Relaxed structures: Tl2SnTe3

Biaxial strain was applied to Tl2SnTe3 in the (001) plane. Positive strain is tensile. Indices refer to the conventional cell of the ordered crystal (C2/m). The atoms and the rest of the lattice relaxed, so that the only stress is the imposed one.

Tl2SnTe3 (C2/m), -2.4% biaxial strain in the (001) plane, relaxed in rev-vdW-DF2 (VASP):
{"group": "C2/m", "cell": {"a": 23.782, "b": 4.259, "c": 8.196, "beta": 94.19}, "sites": [["Sn", "4i", 0.156, 0, 0.284], ["Te", "4i", 0.0738, 0, 0.0235], ["Te", "4i", 0.0956, 0, 0.5589], ["Te", "4i", 0.2338, 0.5, 0.2694], ["Tl", "4i", 0.0121, 0.5, 0.2843], ["Tl", "4i", 0.1594, 0.5, 0.8374]]}

Tl2SnTe3 (C2/m), -1.2% biaxial strain in the (001) plane, relaxed in rev-vdW-DF2 (VASP):
{"group": "C2/m", "cell": {"a": 24.074, "b": 4.311, "c": 8.109, "beta": 93.69}, "sites": [["Sn", "4i", 0.1556, 0, 0.2783], ["Te", "4i", 0.0739, 0, 0.018], ["Te", "4i", 0.0956, 0, 0.557], ["Te", "4i", 0.2318, 0.5, 0.2649], ["Tl", "4i", 0.0127, 0.5, 0.2818], ["Tl", "4i", 0.1594, 0.5, 0.8278]]}

Tl2SnTe3 (C2/m), +1.2% biaxial strain in the (001) plane, relaxed in rev-vdW-DF2 (VASP):
{"group": "C2/m", "cell": {"a": 24.651, "b": 4.416, "c": 7.967, "beta": 93.35}, "sites": [["Sn", "4i", 0.1549, 0, 0.2714], ["Te", "4i", 0.0739, 0, 0.0107], ["Te", "4i", 0.096, 0, 0.5556], ["Te", "4i", 0.2285, 0.5, 0.2602], ["Tl", "4i", 0.014, 0.5, 0.2783], ["Tl", "4i", 0.1597, 0.5, 0.8159]]}

Tl2SnTe3 (C2/m), +2.4% biaxial strain in the (001) plane, relaxed in rev-vdW-DF2 (VASP):
{"group": "C2/m", "cell": {"a": 24.95, "b": 4.468, "c": 7.897, "beta": 93.47}, "sites": [["Sn", "4i", 0.1545, 0, 0.269], ["Te", "4i", 0.0735, 0, 0.0076], ["Te", "4i", 0.0963, 0, 0.5558], ["Te", "4i", 0.2268, 0.5, 0.26], ["Tl", "4i", 0.0148, 0.5, 0.277], ["Tl", "4i", 0.1599, 0.5, 0.812]]}

Tl2SnTe3 (C2/m), +2.4% biaxial strain in the (001) plane, other dimensions held, relaxed in rev-vdW-DF2 (VASP):
{"group": "C2/m", "cell": {"a": 24.951, "b": 4.468, "c": 8.036, "beta": 93.54}, "sites": [["Sn", "4i", 0.1539, 0, 0.2728], ["Te", "4i", 0.074, 0, 0.0126], ["Te", "4i", 0.096, 0, 0.5553], ["Te", "4i", 0.2261, 0.5, 0.2621], ["Tl", "4i", 0.0146, 0.5, 0.2773], ["Tl", "4i", 0.159, 0.5, 0.8146]]}
